Relaxed structures: CuSb4AlTe8

A uniaxial stress strained CuSb4AlTe8 along [010]. Positive strain is tensile. Indices refer to the conventional cell of the ordered crystal (C2/m). On the hexagonal axes of the simpler crystal in which Al and Cu aren't told apart, [010] is of the type <11-20>. The atoms and the rest of the lattice relaxed, so that the only stress is the imposed one.

CuSb4AlTe8 (C2/m), relaxed in rev-vdW-DF2 (VASP):
{"group": "C2/m", "cell": {"a": 26.858, "b": 4.239, "c": 7.311, "beta": 95.35}, "sites": [["Al", "2d", 0, 0.5, 0.5], ["Cu", "2a", 0, 0, 0], ["Sb", "4i", 0.1292, 0, 0.7078], ["Sb", "4i", 0.1381, 0.5, 0.2157], ["Te", "4i", 0.055, 0.5, 0.8503], ["Te", "4i", 0.0557, 0, 0.3464], ["Te", "4i", 0.1984, 0.5, 0.5691], ["Te", "4i", 0.1995, 0, 0.0621]]}

CuSb4AlTe8 (C2/m), -2% uniaxial strain along [010], relaxed in rev-vdW-DF2 (VASP):
{"group": "C2/m", "cell": {"a": 27.104, "b": 4.154, "c": 7.343, "beta": 95.75}, "sites": [["Al", "2d", 0, 0.5, 0.5], ["Cu", "2a", 0, 0, 0], ["Sb", "4i", 0.1289, 0, 0.7076], ["Sb", "4i", 0.1382, 0.5, 0.2157], ["Te", "4i", 0.0548, 0.5, 0.8522], ["Te", "4i", 0.0557, 0, 0.3485], ["Te", "4i", 0.1983, 0.5, 0.5694], ["Te", "4i", 0.1994, 0, 0.0611]]}

CuSb4AlTe8 (C2/m), -1% uniaxial strain along [010], relaxed in rev-vdW-DF2 (VASP):
{"group": "C2/m", "cell": {"a": 26.983, "b": 4.197, "c": 7.326, "beta": 95.57}, "sites": [["Al", "2d", 0, 0.5, 0.5], ["Cu", "2a", 0, 0, 0], ["Sb", "4i", 0.129, 0, 0.7079], ["Sb", "4i", 0.1381, 0.5, 0.216], ["Te", "4i", 0.0549, 0.5, 0.8512], ["Te", "4i", 0.0556, 0, 0.3471], ["Te", "4i", 0.1984, 0.5, 0.5696], ["Te", "4i", 0.1994, 0, 0.0614]]}

CuSb4AlTe8 (C2/m), +1% uniaxial strain along [010], relaxed in rev-vdW-DF2 (VASP):
{"group": "C2/m", "cell": {"a": 26.738, "b": 4.282, "c": 7.294, "beta": 95.21}, "sites": [["Al", "2d", 0, 0.5, 0.5], ["Cu", "2a", 0, 0, 0], ["Sb", "4i", 0.1294, 0, 0.7078], ["Sb", "4i", 0.138, 0.5, 0.2157], ["Te", "4i", 0.0552, 0.5, 0.849], ["Te", "4i", 0.0556, 0, 0.3445], ["Te", "4i", 0.1986, 0.5, 0.569], ["Te", "4i", 0.1994, 0, 0.0623]]}

CuSb4AlTe8 (C2/m), +2% uniaxial strain along [010], relaxed in rev-vdW-DF2 (VASP):
{"group": "C2/m", "cell": {"a": 26.613, "b": 4.324, "c": 7.275, "beta": 95.03}, "sites": [["Al", "2d", 0, 0.5, 0.5], ["Cu", "2a", 0, 0, 0], ["Sb", "4i", 0.1296, 0, 0.7078], ["Sb", "4i", 0.138, 0.5, 0.2157], ["Te", "4i", 0.0555, 0.5, 0.8479], ["Te", "4i", 0.0555, 0, 0.3429], ["Te", "4i", 0.1987, 0.5, 0.5689], ["Te", "4i", 0.1994, 0, 0.0627]]}

CuSb4AlTe8 (C2/m), +2% uniaxial strain along [010], other dimensions held, relaxed in rev-vdW-DF2 (VASP):
{"group": "C2/m", "cell": {"a": 26.85, "b": 4.324, "c": 7.31, "beta": 95.34}, "sites": [["Al", "2d", 0, 0.5, 0.5], ["Cu", "2a", 0, 0, 0], ["Sb", "4i", 0.129, 0, 0.7085], ["Sb", "4i", 0.1375, 0.5, 0.2167], ["Te", "4i", 0.0551, 0, 0.3427], ["Te", "4i", 0.0553, 0.5, 0.8471], ["Te", "4i", 0.1976, 0.5, 0.5695], ["Te", "4i", 0.1983, 0, 0.063]]}
